Computed properties of Cu2BiSb (P-6m2)

The starting structure is that of Pd2BiSb (P-6m2), with Pd replaced by Cu.

Method
The geometry is from PBE (Quantum ESPRESSO, 45 Ry cutoff) under symmetry constraints. Values from the machine-learned potential PET-OMAD-S follow a separate relaxation.

Computing times, on virtual CPUs of a shared server
Method | k-points | One run
PBE (Quantum ESPRESSO) | 10×10×8 | 1.9 min on 4 CPUs
r2SCAN (VASP) | 10×10×8 | not given
PET-OMAD-S | n/a | under 1 s on 1 CPU
One run is the wall time to compute the 4-atom cell from scratch, at fixed geometry with those k-points, plus any analysis of its bands, orbitals and charges, which differs between methods.

The Fermi velocity is from interpolated bands, which at times puts it 10 to 20% too low. The density of states is a broadened average over interpolated bands, and can be 20% or more from the value at the Fermi level itself.

Structure
The crystal is hexagonal (P-6m2). Its primitive cell in extended XYZ format, in Å:
4
Lattice="-2.1548 3.7321 0 -2.1548 -3.7321 0 0 0 5.1667" pbc="T T T"
Cu -2.155 -1.244 3.913
Cu -2.155 -1.244 1.253
Sb -2.155 1.244 0
Bi 0 0 2.583

Properties
Property | PBE | PET-OMAD-S
Formation energy (eV/atom) | 0.064 | 0.040
Volume per atom (Å³) | 20.77 | 19.77
Bulk modulus (GPa) | n/a | 80
Density of states at E_F (states/eV per atom) | 0.42 | n/a
Mean Fermi velocity (10⁵ m/s) | 7.8 | n/a

It has no band gap in PBE. Local-orbital BLYP in the program SIESTA disagrees on the volume per atom, giving 22.80 Å³.

Stability
At 0 K, PET-OMAD-S finds no imaginary vibration in a supercell of 32 atoms. In PBE it is unstable against its elements.